Relaxed structures: Y4HfN5

Films of Y4HfN5 with (110) faces were cut to different thicknesses. Each has the bulk's composition, and bare surfaces. Indices refer to the conventional cell of the ordered crystal (I4/m). On the cubic axes of the simpler crystal in which Y and Hf aren't told apart, (110) is of the type {210}. The in-plane lattice was held at the bulk's, and all atoms relaxed.

The (110) surface of Y4HfN5 (I4/m), 5.3 Å film, relaxed in r2SCAN:
10
Lattice="4.8081 0 0 -2.4041 5.3735 0 0 0 17.2603" pbc="T T F"
Y -0.002 4.192 6.589
N 2.403 4.319 6.78
Y 2.403 2.189 7.532
N -0.002 2.222 7.65
N 2.403 0 8.63
Hf 4.807 0 8.63
N 2.403 3.152 9.611
Y -0.002 3.184 9.728
N -0.002 1.055 10.48
Y 2.403 1.182 10.671

The (110) surface of Y4HfN5 (I4/m), 5.3 Å film, relaxed in PBEsol:
10
Lattice="4.7706 0 0 -2.3853 5.3341 0 0 0 17.2603" pbc="T T F"
Y -0.002 4.169 6.611
N 2.384 4.29 6.777
Y 2.384 2.169 7.54
N -0.002 2.209 7.659
N 2.384 0 8.63
Hf 4.769 0 8.63
N 2.384 3.125 9.602
Y -0.002 3.166 9.72
N -0.002 1.044 10.484
Y 2.384 1.165 10.65

The (110) surface of Y4HfN5 (I4/m), 10.7 Å film, relaxed in r2SCAN:
20
Lattice="4.8081 0 0 -2.4041 5.3735 0 0 0 22.5928" pbc="T T F"
Y -0.002 4.15 6.567
N 2.403 4.282 6.724
N -0.002 2.148 7.617
Y 2.403 2.208 7.633
Hf -0.002 0.037 8.501
N -0.002 5.36 8.496
N 2.403 3.302 9.642
Y -0.002 3.241 9.731
N -0.002 1.026 10.646
Y 2.403 1.059 10.773
Y 2.403 4.315 11.82
N -0.002 4.348 11.946
Y -0.002 2.132 12.861
N 2.403 2.072 12.951
N -0.002 0.014 14.097
Hf -0.002 5.337 14.092
N -0.002 3.226 14.976
Y 2.403 3.166 14.96
N 2.403 1.091 15.868
Y -0.002 1.223 16.026

The (110) surface of Y4HfN5 (I4/m), 10.7 Å film, relaxed in PBEsol:
20
Lattice="4.7706 0 0 -2.3853 5.3341 0 0 0 22.5928" pbc="T T F"
Y -0.002 4.128 6.616
N 2.384 4.253 6.737
N -0.002 2.142 7.636
Y 2.384 2.193 7.666
Hf -0.002 0.035 8.541
N -0.002 5.321 8.527
Y -0.002 3.222 9.747
N 2.384 3.278 9.652
N -0.002 1.016 10.65
Y 2.384 1.054 10.774
Y 2.384 4.28 11.819
N -0.002 4.318 11.943
Y -0.002 2.112 12.845
N 2.384 2.056 12.941
N -0.002 0.013 14.066
Hf -0.002 5.299 14.052
Y 2.384 3.141 14.927
N -0.002 3.192 14.957
N 2.384 1.081 15.856
Y -0.002 1.206 15.976

The (110) surface of Y4HfN5 (I4/m), 16.0 Å film, relaxed in r2SCAN:
30
Lattice="4.8081 0 0 -2.4041 5.3735 0 0 0 27.9253" pbc="T T F"
Y -0.002 4.144 6.547
N 2.403 4.285 6.711
N -0.002 2.153 7.6
Y 2.403 2.205 7.61
Hf -0.002 0.034 8.485
N -0.002 5.357 8.474
N 2.403 3.301 9.617
Y -0.002 3.238 9.726
N -0.002 1.023 10.615
Y 2.403 1.071 10.752
Y 2.403 4.321 11.814
N -0.002 4.354 11.915
N 2.403 2.031 12.935
Y -0.002 2.146 12.91
Hf 2.403 0 13.963
N 4.807 0 13.963
Y 2.403 3.228 15.015
N -0.002 3.343 14.99
N 2.403 1.02 16.01
Y -0.002 1.053 16.111
Y -0.002 4.302 17.173
N 2.403 4.351 17.31
Y 2.403 2.135 18.199
N -0.002 2.073 18.308
Hf 2.403 5.34 19.44
N 2.403 0.016 19.451
Y -0.002 3.169 20.315
N 2.403 3.22 20.325
N -0.002 1.089 21.215
Y 2.403 1.229 21.378

The (110) surface of Y4HfN5 (I4/m), 16.0 Å film, relaxed in PBEsol:
30
Lattice="4.7706 0 0 -2.3853 5.3341 0 0 0 27.9253" pbc="T T F"
Y -0.002 4.123 6.619
N 2.384 4.253 6.744
N -0.002 2.145 7.64
Y 2.384 2.189 7.665
Hf -0.002 0.032 8.547
N -0.002 5.317 8.525
N 2.384 3.279 9.646
Y -0.002 3.216 9.764
N -0.002 1.013 10.639
Y 2.384 1.063 10.778
Y 2.384 4.284 11.836
N -0.002 4.32 11.926
N 2.384 2.023 12.941
Y -0.002 2.129 12.916
Hf 2.384 0 13.963
N 4.769 0 13.963
Y 2.384 3.205 15.009
N -0.002 3.311 14.985
N 2.384 1.014 15.999
Y -0.002 1.05 16.089
Y -0.002 4.271 17.147
N 2.384 4.321 17.287
Y 2.384 2.118 18.161
N -0.002 2.055 18.279
N 2.384 0.017 19.4
Hf 2.384 5.302 19.379
Y -0.002 3.145 20.26
N 2.384 3.189 20.285
N -0.002 1.082 21.181
Y 2.384 1.211 21.306

The (110) surface of Y4HfN5 (I4/m), 21.3 Å film, relaxed in r2SCAN:
40
Lattice="4.8081 0 0 -2.4041 5.3735 0 0 0 33.2578" pbc="T T F"
Y -0.002 4.145 6.529
N 2.403 4.282 6.687
N -0.002 2.151 7.578
Y 2.403 2.205 7.591
Hf -0.002 0.033 8.466
N -0.002 5.357 8.455
N 2.403 3.3 9.595
Y -0.002 3.237 9.703
N -0.002 1.024 10.598
Y 2.403 1.072 10.728
Y 2.403 4.32 11.79
N -0.002 4.354 11.902
N 2.403 2.031 12.918
Y -0.002 2.146 12.883
Hf 2.403 0 13.947
N 4.807 0.001 13.944
Y 2.403 3.225 15.009
N -0.002 3.346 14.96
N 2.403 1.021 15.977
Y -0.002 1.066 16.09
Y -0.002 4.308 17.168
N 2.403 4.353 17.28
Y 2.403 2.148 18.249
N -0.002 2.027 18.298
Hf 4.807 0 19.311
N -0.002 5.372 19.314
N 2.403 3.343 20.34
Y -0.002 3.228 20.374
N -0.002 1.019 21.356
Y 2.403 1.053 21.468
Y 2.403 4.302 22.529
N -0.002 4.35 22.66
Y -0.002 2.136 23.555
N 2.403 2.073 23.663
N -0.002 0.016 24.803
Hf -0.002 5.341 24.792
N -0.002 3.223 25.68
Y 2.403 3.169 25.667
N 2.403 1.091 26.57
Y -0.002 1.228 26.729

The (110) surface of Y4HfN5 (I4/m), 21.3 Å film, relaxed in PBEsol:
40
Lattice="4.7706 0 0 -2.3853 5.3341 0 0 0 33.2578" pbc="T T F"
Y -0.002 4.124 6.617
N 2.384 4.251 6.74
N -0.002 2.143 7.636
Y 2.384 2.189 7.663
Hf -0.002 0.031 8.547
N -0.002 5.317 8.524
N 2.384 3.278 9.643
Y -0.002 3.216 9.759
N -0.002 1.014 10.641
Y 2.384 1.065 10.773
Y 2.384 4.284 11.831
N -0.002 4.321 11.932
N 2.384 2.024 12.943
Y -0.002 2.129 12.91
Hf 2.384 0 13.967
N 4.769 0.001 13.964
Y 2.384 3.202 15.023
N -0.002 3.316 14.974
N 2.384 1.015 15.989
Y -0.002 1.06 16.093
Y -0.002 4.274 17.165
N 2.384 4.319 17.269
Y 2.384 2.132 18.234
N -0.002 2.018 18.284
Hf 4.769 0 19.291
N -0.002 5.333 19.294
Y -0.002 3.205 20.348
N 2.384 3.31 20.314
N -0.002 1.014 21.326
Y 2.384 1.05 21.427
Y 2.384 4.269 22.485
N -0.002 4.32 22.616
Y -0.002 2.118 23.499
N 2.384 2.056 23.615
N -0.002 0.017 24.733
Hf -0.002 5.303 24.711
Y 2.384 3.145 25.595
N -0.002 3.191 25.622
N 2.384 1.083 26.517
Y -0.002 1.21 26.641
